Orthorhombic Sr2ZrNbO6 from first principles

Sr2ZrNbO6 was built from Sr2ZrTiO6 (Pmm2; itself made from BaTiO3 by substitution) by replacing Ti by Nb.

Method
Quantum ESPRESSO relaxed the cell in PBEsol, with GBRV 1.5 ultrasoft PBEsol pseudopotentials, cutoffs of 60 Ry for the orbitals and 480 Ry for the density, and Gaussian smearing of 0.1 eV. That geometry also served for LDA (VASP). A copy was also relaxed with the machine-learned potential MACE-MPA-0.

Computing times, on virtual CPUs of a shared server
Method | k-points | One run
PBEsol (Quantum ESPRESSO) | 8×4×8 | 3.3 min on 8 CPUs
LDA (VASP) | 8×4×8 | not given
MACE-MPA-0 | n/a | under 1 s on 1 CPU
One run is the wall time to compute the 10-atom cell from scratch, at fixed geometry with those k-points, plus any analysis of its bands, orbitals and charges, which differs between methods.

A machine-learned potential finds that this structure, once disturbed, distorts and gains at least 29 meV per atom. The relaxed crystal lies within 0.1 Å of the higher symmetry P4/mmm. In a test of crystals so near a higher symmetry, about one in twenty had stopped over 1 meV per atom short of its minimum. The density of states is a broadened average over interpolated bands, and can be 20% or more from the value at the Fermi level itself.

Properties
Property | Method and value
Formation energy (eV/atom) | PBEsol gives −3.126, MACE-MPA-0 gives −3.115
Volume per atom (Å³) | PBEsol gives 13.53, MACE-MPA-0 gives 14.24
Density of states at E_F (states/eV per atom) | LDA gives 0.21

Stability
At 0 K, MACE-MPA-0 finds it unstable, with imaginary vibration at the zone centre (down to 50i cm⁻¹).

Structure
The crystal is orthorhombic (Pmm2). Its primitive cell in extended XYZ format, in Å:
10
Lattice="4.0719 0 0 0 8.1623 0 0 0 4.072" pbc="T T T"
O 2.036 0 3.79
O 0 2.082 3.78
O 0 0 1.745
O 2.036 4.081 3.778
O 0 6.08 3.78
O 0 4.081 1.742
Nb 0 4.081 3.777
Sr 2.036 2.053 1.737
Sr 2.036 6.109 1.737
Zr 0 0 3.779